Computed properties of Ti2TaC2 (C2/c)

The starting structure is a calculated one from the Alexandria database (agm005914731).

How was it computed?
r2SCAN: meta-GGA DFT (our DFT code), gave the structure
HSE06: hybrid DFT (our DFT code), relaxed for itself

Computing times, on virtual CPUs of a shared AMD EPYC server
Method | k-points | One run
r2SCAN (our DFT code) | 7×7×6 | 61 s on 1 CPU
r2SCAN+SOC (our DFT code) | 7×7×6 | 86 s on 2 CPUs
OFR2 (VASP) | 7×7×6 | not given
HSE06 (our DFT code) | 7×7×6 | 51 s on 6 CPUs
One run is the wall time to compute the 10-atom cell from scratch, at fixed geometry with those k-points, plus any analysis of its bands, orbitals and charges, which differs between methods.

The formation energy's elemental references include diamond-cubic C. The resistivity is only the part that phonons cause in a perfect, ordered crystal, by the Boltzmann equation with harmonic phonons and no thermal expansion. In tests, half of 74 compounds measured 1.1 to 2 times r2SCAN's value, or 1.2 to 2.1 times PBEsol's, in part from their defects. A quarter measured more, carbides often several times as much, and a few about a third less than was computed. Spin-orbit coupling is left out, and can matter with Ta: in tests with Ta, W, Re, Ir and Pt, leaving it out put the resistivity 4 to 36% low. The mean over directions is the inverse of the mean conductivity, and is near a polycrystal's value. HSE06 tends to make a metal's bands too wide and its moments too large, so a GGA is often nearer to measurement.

What does the calculation predict?
Property | r2SCAN | HSE06
Formation energy (eV/atom) | −0.856 | −0.861
Volume per atom (Å³) | 12.46 | 12.31
Resistivity from phonons at 300 K (mean over directions), in μΩ cm | 23.4 | n/a

It has no band gap in r2SCAN, and the states at the Fermi level are mainly Ti d and Ta d. It has none in HSE06 either.

What is known of its stability?
At 0 K, r2SCAN finds no imaginary vibration in a supercell of 80 atoms.

Where are the atoms?
The crystal is monoclinic (C2/c). Its primitive cell in extended XYZ format, in Å:
10
Lattice="2.6612 -4.6273 0.0036 2.6612 4.6273 0.0036 -1.7113 0 5.057" pbc="T T T"
C 0.464 0.792 2.538
C 3.147 -0.792 2.526
C 2.292 0.792 5.055
C 1.319 -0.792 0.009
Ti 1.378 -3.986 3.796
Ti 2.233 3.986 1.268
Ti 1.378 2.335 3.796
Ti 2.233 -2.335 1.268
Ta 1.378 -0.639 3.796
Ta 2.233 0.639 1.268